Relaxed structures: Pb2STe

In Pb2STe, one Te atom in 7 was replaced by P or Bi. All runs used one cell of 28 atoms, in which the atoms and the lattice relaxed.

P substituting for Te in Pb2STe (R-3m), 1 in 7, relaxed in PBEsol (VASP):
{"group": "R-3", "cell": {"a": 11.498, "c": 20.995}, "sites": [["P", "3a", 0, 0, 0], ["Pb", "6c", 0, 0, 0.2406], ["Pb", "18f", 0.0433, 0.8248, 0.9148], ["Pb", "18f", 0.0511, 0.8081, 0.4273], ["S", "3b", 0, 0, 0.5], ["S", "18f", 0.0444, 0.808, 0.1668], ["Te", "18f", 0.0478, 0.8111, 0.666]]}

Bi substituting for Te in Pb2STe (R-3m), 1 in 7, spin-polarized, relaxed in PBEsol (VASP):
{"group": "R-3", "cell": {"a": 11.532, "c": 21.36}, "sites": [["Bi", "3a", 0, 0, 0], ["Pb", "6c", 0, 0, 0.2428], ["Pb", "18f", 0.046, 0.8113, 0.9064], ["Pb", "18f", 0.0477, 0.8102, 0.4249], ["S", "3b", 0, 0, 0.5], ["S", "18f", 0.0479, 0.8097, 0.1675], ["Te", "18f", 0.0482, 0.8087, 0.6665]]}
